Relaxed structures: La9In3N2

In La9In3N2, one In atom in 6 (site 2 of 2) was replaced by Sn or Pb. All runs used one cell of 28 atoms, in which the atoms and the lattice relaxed.

Sn substituting for In (site 2 of 2) in La9In3N2 (P-3m1), 1 in 6, relaxed in r2SCAN:
28
Lattice="7.2699 0 0 -3.6349 6.2959 0 0 0 17.7975" pbc="T T T"
In 0 0 0.011
La -1.814 3.15 0.009
La 1.814 3.15 0.009
La 0 6.292 0.009
N 0 4.197 1.534
La 0 2.152 2.937
La -1.772 5.22 2.937
La 1.771 5.22 2.937
In 3.635 2.099 2.963
Sn 0 4.197 5.935
La 1.852 1.069 5.976
La 5.418 1.069 5.976
La 3.635 4.158 5.976
N 3.635 2.099 7.354
In 0 0 8.899
La -1.816 3.149 8.881
La 1.816 3.149 8.881
La 0 6.294 8.881
N 0 4.197 10.423
La 0 2.143 11.803
La -1.779 5.224 11.803
La 1.779 5.224 11.803
In 3.635 2.099 11.864
In 0 4.197 14.833
La 1.852 1.069 14.893
La 5.418 1.069 14.893
La 3.635 4.157 14.893
N 3.635 2.099 16.256

Sn substituting for In (site 2 of 2) in La9In3N2 (P-3m1), 1 in 6, relaxed in PBEsol:
28
Lattice="7.1364 0 0 -3.5682 6.1803 0 0 0 17.4729" pbc="T T T"
In 0 0 0.012
La -1.781 3.092 0.006
La 1.781 3.092 0.006
La 0 6.177 0.006
N 0 4.12 1.525
La 0 2.104 2.89
In 3.568 2.06 2.915
La -1.746 5.128 2.89
La 1.746 5.128 2.89
Sn 0 4.12 5.826
La 1.804 1.041 5.866
La 5.333 1.041 5.866
La 3.568 4.097 5.866
N 3.568 2.06 7.189
In 0 0 8.737
La -1.781 3.092 8.717
La 1.781 3.092 8.717
La 0 6.176 8.717
N 0 4.12 10.256
La 0 2.092 11.59
La -1.756 5.134 11.59
La 1.756 5.134 11.59
In 3.568 2.06 11.653
La 1.807 1.043 14.62
La 5.33 1.043 14.62
In 0 4.12 14.56
La 3.568 4.094 14.62
N 3.568 2.06 15.936

Pb substituting for In (site 2 of 2) in La9In3N2 (P-3m1), 1 in 6, relaxed in r2SCAN:
28
Lattice="7.2768 0 0 -3.6384 6.3019 0 0 0 17.8271" pbc="T T T"
In 0 0 0.002
La -1.818 3.152 0.004
La 1.818 3.152 0.004
La 0 6.3 0.004
N 0 4.201 1.541
La 0 2.14 2.913
La -1.785 5.232 2.913
La 1.785 5.232 2.913
In 3.638 2.101 2.965
Pb 0 4.201 5.943
La 1.858 1.073 5.991
La 5.419 1.073 5.991
La 3.638 4.157 5.991
N 3.638 2.101 7.381
In 0 0 8.917
La 3.638 0.006 8.915
La 1.825 3.148 8.915
La 5.452 3.148 8.915
N 0 4.201 10.451
La 0 2.145 11.828
La -1.781 5.229 11.828
La 1.781 5.229 11.828
In 3.638 2.101 11.884
La 1.856 1.072 14.915
La 5.421 1.072 14.915
In 0 4.201 14.861
La 3.638 4.158 14.915
N 3.638 2.101 16.282

Pb substituting for In (site 2 of 2) in La9In3N2 (P-3m1), 1 in 6, relaxed in PBEsol:
28
Lattice="7.1447 0 0 -3.5723 6.1875 0 0 0 17.4968" pbc="T T T"
In 0 0 0.001
La -1.785 3.094 0
La 1.785 3.094 0
La 0 6.186 0
N 0 4.125 1.531
La 0 2.093 2.862
In 3.572 2.062 2.916
La -1.76 5.141 2.862
La 1.76 5.141 2.862
Pb 0 4.125 5.831
La 1.811 1.046 5.88
La 5.333 1.046 5.88
La 3.572 4.096 5.88
N 3.572 2.062 7.216
In 0 0 8.751
La 3.572 0.004 8.751
La 1.79 3.092 8.751
La 5.355 3.092 8.751
N 0 4.125 10.281
La 0 2.094 11.61
La -1.759 5.14 11.61
La 1.759 5.14 11.61
In 3.572 2.062 11.673
La 1.812 1.046 14.637
La 5.333 1.046 14.637
In 0 4.125 14.581
La 3.572 4.096 14.637
N 3.572 2.062 15.958
